CaZn3S2Se2 (Amm2)

This crystal was modelled from MgZn3S2Se2 (Amm2; itself made from ZnS by substitution) by replacing Mg by Ca.

The geometry is from r2SCAN (our DFT code, 500 eV cutoff) under symmetry constraints. Values from the hybrid HSE06 (VASP) and PBEsol (our DFT code) follow a separate relaxation.

Computing times, on virtual CPUs of a shared AMD EPYC server
Method | k-points | One run
r2SCAN (our DFT code) | 6×4×4 | 59 s on 1 CPU
PBEsol (our DFT code) | 6×4×4 | 32 s on 1 CPU
r2SCAN+rVV10 (our DFT code) | 6×4×4 | 32 s on 1 CPU
DD-PBE0 (VASP) | 4×2×2 | not given
HSE06 (VASP) | 4×3×3 | not given
One run is the wall time to compute the 8-atom cell from scratch, at fixed geometry with those k-points, plus any analysis of its bands, orbitals and charges, which differs between methods. One run of DD-PBE0 (VASP) leaves out the run for its permittivity. Semilocal runs correct the energies, forces and stresses of HSE06 (VASP) for a coarse k-mesh, and a single run's time leaves them out.

An atom moved by 0.8 Å as the cell relaxed, so its bonds may not be those that it was built with. The cell's proportions changed by 25% as it relaxed. A machine-learned potential finds that this structure, once disturbed, distorts and gains at least 7 meV per atom. The formation energy's elemental references include the S8 molecule. The HSE06 k-mesh is coarse, which can put its gap about 0.05 eV off.

data_CaZn3S2Se2
_symmetry_space_group_name_H-M 'Amm2'
_symmetry_Int_Tables_number 38
_cell_length_a 3.957
_cell_length_b 9.055
_cell_length_c 10.141
_cell_angle_alpha 90
_cell_angle_beta 90
_cell_angle_gamma 90
loop_
_atom_site_label
_atom_site_fract_x
_atom_site_fract_y
_atom_site_fract_z
Ca1 0 0 0.592
S1 0 0.2026 0.1162
Zn1 0 0 0.9761
Zn2 0.5 0.196 0.2388
Se1 0.5 0 0.3963
Se2 0.5 0 0.8256

Property | r2SCAN | HSE06 | PBEsol
Band gap (eV) | 1.67 | 2.20 | 1.09
Formation energy (eV/atom) | −1.152 | −1.109 | −0.958
Volume per atom (Å³) | 22.71 | 23.05 | 22.16
Harmonic-mean electron mass (m_e) | 0.194 | 0.191 | 0.155
Harmonic-mean hole mass (m_e) | 0.53 | 0.53 | 0.42
Mean electronic permittivity | 5.73 | n/a | n/a

In r2SCAN the gap is direct; the valence edge is mainly Se p.

At 0 K, r2SCAN finds it unstable, with imaginary vibration at the zone centre (down to 54i cm⁻¹).